Relaxed structures: Ag3In

Shear strain was applied to Ag3In between [001] and [110]. The strain is the decrease of the right angle between them, in hundredths of a radian. Only the atoms relaxed in the strained cells.

Ag3In (Pm-3m), +1.12% shear strain between [001] and [110], relaxed in r2SCAN (our DFT code):
{"group": "C2/m", "cell": {"a": 5.923, "b": 5.923, "c": 4.188, "beta": 90.64}, "sites": [["Ag", "2b", 0, 0.5, 0], ["Ag", "4f", 0.25, 0.25, 0.5], ["In", "2a", 0, 0, 0]]}

Ag3In (Pm-3m), +1.12% shear strain between [001] and [110], relaxed in PBEsol (our DFT code):
{"group": "C2/m", "cell": {"a": 5.855, "b": 5.855, "c": 4.14, "beta": 90.64}, "sites": [["Ag", "2b", 0, 0.5, 0], ["Ag", "4f", 0.25, 0.25, 0.5], ["In", "2a", 0, 0, 0]]}

Ag3In (Pm-3m), +1.12% shear strain between [001] and [110], relaxed in LDA (VASP):
{"group": "C2/m", "cell": {"a": 5.784, "b": 5.784, "c": 4.09, "beta": 90.64}, "sites": [["Ag", "2b", 0, 0.5, 0], ["Ag", "4f", 0.25, 0.25, 0.5], ["In", "2a", 0, 0, 0]]}

Ag3In (Pm-3m), +1.12% shear strain between [001] and [110], relaxed in r2SCAN-L (VASP):
{"group": "C2/m", "cell": {"a": 5.974, "b": 5.974, "c": 4.224, "beta": 90.64}, "sites": [["Ag", "2b", 0, 0.5, 0], ["Ag", "4f", 0.25, 0.25, 0.5], ["In", "2a", 0, 0, 0]]}

Ag3In (Pm-3m), +1.12% shear strain between [001] and [110], relaxed in r2SCAN+SOC (our DFT code):
{"group": "C2/m", "cell": {"a": 5.923, "b": 5.923, "c": 4.188, "beta": 90.64}, "sites": [["Ag", "2b", 0, 0.5, 0], ["Ag", "4f", 0.25, 0.25, 0.5], ["In", "2a", 0, 0, 0]]}

Ag3In (Pm-3m), +1.12% shear strain between [001] and [110], relaxed in HISS (our DFT code):
{"group": "C2/m", "cell": {"a": 5.945, "b": 5.945, "c": 4.204, "beta": 90.64}, "sites": [["Ag", "2b", 0, 0.5, 0], ["Ag", "4f", 0.25, 0.25, 0.5], ["In", "2a", 0, 0, 0]]}

Ag3In (Pm-3m), +1.12% shear strain between [001] and [110], relaxed in HSE06 (our DFT code):
{"group": "C2/m", "cell": {"a": 5.954, "b": 5.954, "c": 4.21, "beta": 90.64}, "sites": [["Ag", "2b", 0, 0.5, 0], ["Ag", "4f", 0.25, 0.25, 0.5], ["In", "2a", 0, 0, 0]]}

Ag3In (Pm-3m), +2.25% shear strain between [001] and [110], relaxed in r2SCAN (our DFT code):
{"group": "C2/m", "cell": {"a": 5.923, "b": 5.923, "c": 4.189, "beta": 91.29}, "sites": [["Ag", "2b", 0, 0.5, 0], ["Ag", "4f", 0.25, 0.25, 0.5], ["In", "2a", 0, 0, 0]]}

Ag3In (Pm-3m), +2.25% shear strain between [001] and [110], relaxed in PBEsol (our DFT code):
{"group": "C2/m", "cell": {"a": 5.855, "b": 5.855, "c": 4.14, "beta": 91.29}, "sites": [["Ag", "2b", 0, 0.5, 0], ["Ag", "4f", 0.25, 0.25, 0.5], ["In", "2a", 0, 0, 0]]}

Ag3In (Pm-3m), +2.25% shear strain between [001] and [110], relaxed in LDA (VASP):
{"group": "C2/m", "cell": {"a": 5.784, "b": 5.784, "c": 4.09, "beta": 91.29}, "sites": [["Ag", "2b", 0, 0.5, 0], ["Ag", "4f", 0.25, 0.25, 0.5], ["In", "2a", 0, 0, 0]]}

Ag3In (Pm-3m), +2.25% shear strain between [001] and [110], relaxed in r2SCAN-L (VASP):
{"group": "C2/m", "cell": {"a": 5.975, "b": 5.974, "c": 4.225, "beta": 91.29}, "sites": [["Ag", "2b", 0, 0.5, 0], ["Ag", "4f", 0.25, 0.25, 0.5], ["In", "2a", 0, 0, 0]]}

Ag3In (Pm-3m), +2.25% shear strain between [001] and [110], relaxed in r2SCAN+SOC (our DFT code):
{"group": "C2/m", "cell": {"a": 5.923, "b": 5.923, "c": 4.188, "beta": 91.29}, "sites": [["Ag", "2b", 0, 0.5, 0], ["Ag", "4f", 0.25, 0.25, 0.5], ["In", "2a", 0, 0, 0]]}

Ag3In (Pm-3m), +2.25% shear strain between [001] and [110], relaxed in HISS (our DFT code):
{"group": "C2/m", "cell": {"a": 5.945, "b": 5.945, "c": 4.204, "beta": 91.29}, "sites": [["Ag", "2b", 0, 0.5, 0], ["Ag", "4f", 0.25, 0.25, 0.5], ["In", "2a", 0, 0, 0]]}

Ag3In (Pm-3m), +2.25% shear strain between [001] and [110], relaxed in HSE06 (our DFT code):
{"group": "C2/m", "cell": {"a": 5.955, "b": 5.954, "c": 4.211, "beta": 91.29}, "sites": [["Ag", "2b", 0, 0.5, 0], ["Ag", "4f", 0.25, 0.25, 0.5], ["In", "2a", 0, 0, 0]]}

Ag3In (Pm-3m), +3.38% shear strain between [001] and [110], relaxed in r2SCAN (our DFT code):
{"group": "C2/m", "cell": {"a": 5.924, "b": 5.923, "c": 4.189, "beta": 91.94}, "sites": [["Ag", "2b", 0, 0.5, 0], ["Ag", "4f", 0.25, 0.25, 0.5], ["In", "2a", 0, 0, 0]]}

Ag3In (Pm-3m), +3.38% shear strain between [001] and [110], relaxed in PBEsol (our DFT code):
{"group": "C2/m", "cell": {"a": 5.856, "b": 5.855, "c": 4.141, "beta": 91.94}, "sites": [["Ag", "2b", 0, 0.5, 0], ["Ag", "4f", 0.25, 0.25, 0.5], ["In", "2a", 0, 0, 0]]}

Ag3In (Pm-3m), +3.38% shear strain between [001] and [110], relaxed in LDA (VASP):
{"group": "C2/m", "cell": {"a": 5.784, "b": 5.784, "c": 4.09, "beta": 91.94}, "sites": [["Ag", "2b", 0, 0.5, 0], ["Ag", "4f", 0.25, 0.25, 0.5], ["In", "2a", 0, 0, 0]]}

Ag3In (Pm-3m), +3.38% shear strain between [001] and [110], relaxed in r2SCAN-L (VASP):
{"group": "C2/m", "cell": {"a": 5.975, "b": 5.974, "c": 4.225, "beta": 91.94}, "sites": [["Ag", "2b", 0, 0.5, 0], ["Ag", "4f", 0.25, 0.25, 0.5], ["In", "2a", 0, 0, 0]]}

Ag3In (Pm-3m), +3.38% shear strain between [001] and [110], relaxed in r2SCAN+SOC (our DFT code):
{"group": "C2/m", "cell": {"a": 5.924, "b": 5.923, "c": 4.189, "beta": 91.94}, "sites": [["Ag", "2b", 0, 0.5, 0], ["Ag", "4f", 0.25, 0.25, 0.5], ["In", "2a", 0, 0, 0]]}

Ag3In (Pm-3m), +3.38% shear strain between [001] and [110], relaxed in HISS (our DFT code):
{"group": "C2/m", "cell": {"a": 5.946, "b": 5.945, "c": 4.204, "beta": 91.94}, "sites": [["Ag", "2b", 0, 0.5, 0], ["Ag", "4f", 0.25, 0.25, 0.5], ["In", "2a", 0, 0, 0]]}

Ag3In (Pm-3m), +3.38% shear strain between [001] and [110], relaxed in HSE06 (our DFT code):
{"group": "C2/m", "cell": {"a": 5.955, "b": 5.954, "c": 4.211, "beta": 91.94}, "sites": [["Ag", "2b", 0, 0.5, 0], ["Ag", "4f", 0.25, 0.25, 0.5], ["In", "2a", 0, 0, 0]]}
